HgB2CSi (Pmn21)

This crystal was built from CdB2CGe (Pmn21; itself made from MgB2C2 by substitution) by replacing Cd by Hg, then replacing Ge by Si.

The geometry is from PBEsol (VASP, 520 eV cutoff) under symmetry constraints.

Computing times, on virtual CPUs of a shared server
Method | k-points | One run
PBEsol (VASP) | 12×3×8 | 3.2 min on 1 CPU
One run is the wall time to compute the 10-atom cell from scratch, at fixed geometry with those k-points, plus any analysis of its bands, orbitals and charges, which differs between methods.

The density of states is a broadened average over interpolated bands, and can be 20% or more from the value at the Fermi level itself. The formation energy's elemental references include diamond-cubic C.

data_HgB2CSi
_symmetry_space_group_name_H-M 'Pmn21'
_symmetry_Int_Tables_number 31
_cell_length_a 2.896
_cell_length_b 11.748
_cell_length_c 3.965
_cell_angle_alpha 90
_cell_angle_beta 90
_cell_angle_gamma 90
loop_
_atom_site_label
_atom_site_fract_x
_atom_site_fract_y
_atom_site_fract_z
B1 0 0.0212 0.5708
B2 0 0.5921 0.6457
C1 0 0.9509 0.9113
Si1 0 0.5329 0.1495
Hg1 0 0.7769 0.7226

In PBEsol it is unstable against its elements.

Property | PBEsol
Formation energy (eV/atom) | 0.431
Volume per atom (Å³) | 13.49
Density of states at E_F (states/eV per atom) | 0.12

It has no band gap in PBEsol. The machine-learned potential MACE-MPA-0 has no result, as it relaxes the parent to another structure.